Relaxed structures: TaNbSe8

Films of TaNbSe8 with (100) faces were cut to different thicknesses. Each has the bulk's composition, and bare surfaces. The in-plane lattice was held at the bulk's, and all atoms relaxed.

The (100) surface of TaNbSe8 (P422), 5.9 Å film, relaxed in r2SCAN (VASP):
10
Lattice="5.9613 0 0 0 6.4467 0 0 0 16.9436" pbc="T T F"
Se 5.542 0.033 6.397
Se 0.419 3.256 6.397
Se 1.76 0.047 7.272
Se 4.201 3.242 7.272
Ta 0 1.645 8.472
Nb 0 4.868 8.472
Se 4.201 0.047 9.672
Se 1.76 3.242 9.672
Se 0.419 0.033 10.546
Se 5.542 3.256 10.546

The (100) surface of TaNbSe8 (P422), 5.9 Å film, relaxed in PBEsol (GPAW):
10
Lattice="5.8785 0 0 0 6.3575 0 0 0 16.9436" pbc="T T F"
Se 5.399 0.031 6.456
Se 0.479 3.213 6.456
Se 1.805 0.037 7.345
Se 4.074 3.206 7.345
Ta 0 1.622 8.472
Nb 0 4.801 8.472
Se 4.074 0.037 9.599
Se 1.805 3.206 9.599
Se 0.479 0.031 10.488
Se 5.399 3.213 10.488

The (100) surface of TaNbSe8 (P422), 11.8 Å film, relaxed in r2SCAN (VASP):
20
Lattice="5.9613 0 0 0 6.4467 0 0 0 22.8257" pbc="T T F"
Se 5.517 0.033 6.51
Se 0.444 3.256 6.51
Se 1.899 0.038 7.531
Se 4.062 3.251 7.531
Ta 0 1.645 8.534
Nb 0 4.868 8.54
Se 3.954 0.041 9.288
Se 2.007 3.248 9.288
Se 0.88 0.041 10.539
Se 5.082 3.248 10.539
Se 5.082 0.041 12.286
Se 0.88 3.248 12.286
Se 2.007 0.041 13.538
Se 3.954 3.248 13.538
Ta 0 1.645 14.292
Nb 0 4.868 14.286
Se 4.062 0.038 15.295
Se 1.899 3.251 15.295
Se 0.444 0.033 16.316
Se 5.517 3.256 16.316

The (100) surface of TaNbSe8 (P422), 17.6 Å film, relaxed in r2SCAN (VASP):
30
Lattice="5.9613 0 0 0 6.4467 0 0 0 28.7078" pbc="T T F"
Se 5.545 0.034 6.462
Se 0.416 3.255 6.462
Se 1.907 0.038 7.503
Se 4.054 3.251 7.503
Ta 0 1.645 8.495
Nb 0 4.868 8.499
Se 3.978 0.041 9.277
Se 1.983 3.248 9.277
Se 0.929 0.04 10.478
Se 5.032 3.249 10.478
Se 5.199 0.038 12.323
Se 0.762 3.251 12.323
Se 1.988 0.039 13.558
Se 3.973 3.25 13.558
Ta 0 1.645 14.354
Nb 0 4.868 14.354
Se 3.973 0.039 15.149
Se 1.988 3.25 15.149
Se 0.762 0.038 16.385
Se 5.199 3.251 16.385
Se 5.032 0.04 18.23
Se 0.929 3.249 18.23
Se 1.983 0.041 19.431
Se 3.978 3.248 19.431
Ta 0 1.645 20.213
Nb 0 4.868 20.209
Se 4.054 0.038 21.205
Se 1.907 3.251 21.205
Se 0.416 0.034 22.245
Se 5.545 3.255 22.245

The (100) surface of TaNbSe8 (P422), 17.6 Å film, relaxed in PBEsol (GPAW):
30
Lattice="5.8785 0 0 0 6.3575 0 0 0 28.7078" pbc="T T F"
Se 5.428 0.031 6.562
Se 0.45 3.213 6.562
Se 1.904 0.034 7.598
Se 3.974 3.21 7.598
Ta 0 1.622 8.583
Nb 0 4.801 8.587
Se 3.898 0.036 9.376
Se 1.98 3.207 9.376
Se 0.937 0.036 10.536
Se 4.942 3.207 10.536
Se 5.091 0.035 12.35
Se 0.787 3.209 12.35
Se 1.968 0.034 13.537
Se 3.91 3.209 13.537
Ta 0 1.622 14.354
Nb 0 4.801 14.354
Se 3.91 0.034 15.171
Se 1.968 3.209 15.171
Se 0.787 0.035 16.358
Se 5.091 3.209 16.358
Se 4.942 0.036 18.172
Se 0.937 3.207 18.172
Se 1.98 0.036 19.332
Se 3.898 3.207 19.332
Ta 0 1.622 20.125
Nb 0 4.801 20.121
Se 3.974 0.034 21.11
Se 1.904 3.21 21.11
Se 0.45 0.031 22.146
Se 5.428 3.213 22.146
